Magnetic moments of LiNiIrO4 (P1)

The starting structure is that of LiCoSbO4 (P4322), with Co replaced by Ni, and Sb replaced by Ir.

VASP relaxed the atoms and the lattice in PBE+U, with PBE PAW potentials (Li_sv, O, Ni_pv, Ir), a 520 eV cutoff, Gaussian smearing of 0.05 eV, U = 6.2 eV on Ni d and 4×4×3 k-points along the computed cell's own vectors. r2SCAN was run once at that geometry, with no U, from the same starting spins. The spins are collinear and spin–orbit coupling is left out, so no moment has an orbital part. An atom's moment is the part within a sphere round it, so the atoms' moments needn't add up to the cell's. In a test, such moments on V to Ni lay typically 0.2 to 0.4 μB from measured ordered moments. In a test, a search of spin orders like the one below ended with antiparallel spins for three in four known antiferromagnets, and with parallel ones for seven in eight ferromagnets.

Computing times, on virtual CPUs of a shared server
Method | k-points | Work | Runs | Total CPU time
PBE+U (VASP) | 4×4×3 | 1 cell of 28 atoms, relaxed | 60 | 110 h
r2SCAN (VASP) | 4×4×3 | 1 cell of 28 atoms, fixed geometry | 1 | 16 h
A total includes any relaxation, mostly from another method's geometry, and further runs for band edges, spin states, other properties or references, whose cells and meshes can differ.

In a metal, r2SCAN tends to overstate moments. The PBE+U formation energy is against the pure elements, each relaxed by the same method but with no U on Ni. It includes the fitted corrections of Wang et al. (2021) that the Materials Project uses: −0.687 eV for each O and −2.541 eV for each Ni. In a test on known compounds, such values lay typically 0.05 eV per atom from measured enthalpies, and over 0.18 in one case of ten. It doesn't show whether the crystal is stable against other compounds.

The crystal is triclinic (P1). Its 28-atom cell in extended XYZ format, in Å:
28
Lattice="6.0007 -0.222 0.0225 -0.2241 5.9294 -0.0063 0.0307 -0.009 8.5814" pbc="T T T"
Li 4.295 2.701 6.49
Li 1.526 2.993 2.153
Li 2.833 4.164 4.237
Li 2.951 1.579 8.541
O 4.416 2.825 4.249
O 1.22 2.965 4.224
O 2.976 4.214 6.397
O 2.754 4.621 2.212
O 3.05 1.075 6.52
O 2.847 1.477 2.103
O 4.608 2.723 8.532
O 1.381 2.901 8.539
O 5.768 4.292 6.295
O -0.044 4.494 2.268
O 4.461 5.607 4.466
O 1.238 5.787 4.172
O 4.622 -0.12 8.454
O 1.324 0.114 0.189
O 0.033 1.376 1.985
O 5.883 1.139 6.611
Ni 4.426 1.167 3.195
Ni 1.519 1.456 5.397
Ni 4.295 4.241 1.132
Ni 1.364 4.527 7.474
Ir 5.833 4.093 4.299
Ir 4.231 5.657 6.445
Ir 1.57 0.036 2.164
Ir -0.049 1.601 0.004

Spin moments in μB, in the same order of atoms:
PBE+U: 0.00 0.00 0.00 0.00 −0.22 −0.12 −0.23 −0.07 −0.11 −0.18 0.12 0.12 −0.13 −0.09 −0.08 −0.09 0.04 −0.06 0.05 −0.01 1.74 1.74 1.76 −1.79 −1.00 −0.89 −0.85 0.68
r2SCAN: 0.00 0.00 0.00 0.00 −0.20 −0.09 −0.32 −0.03 −0.07 −0.19 0.21 0.06 −0.18 −0.06 −0.07 −0.06 0.11 −0.12 0.08 0.03 1.51 1.54 1.60 −1.67 −1.00 −0.91 −0.92 0.83

Property | Method and value
Net spin moment of the 28-atom cell | PBE+U gives 0.08 μB, r2SCAN gives 0.00 μB
Formation energy | PBE+U gives −1.374 eV/atom
Volume | PBE+U gives 10.89 Å³ per atom

In PBE+U the state given has antiparallel spins that cancel, and no gap or one of under 0.1 eV. Its spins started with sizes of 1 μB on Ni. The crystal was first relaxed from a start with parallel spins, and two other patterns of signs were then tried at that geometry. The lower lay 106 meV per atom of Ni below the first state, so it was relaxed in its turn and was taken further. The first had parallel spins, with a net moment of 8.05 μB for this cell. An order that wasn't tried may lie lower. While the symmetry was kept, the lowest of these states had partly filled d levels and no gap. So it was relaxed again with no symmetry, which lets the d orbitals fill otherwise. That lowered it by 26 meV per atom, and gave the structure and values here. The orders weren't compared again. Any distortions of under 0.02 Å were then averaged out. The crystal started in the space group P4322 and ended in P1. That change may belong to this one state at 0 K, and need not be seen in a sample.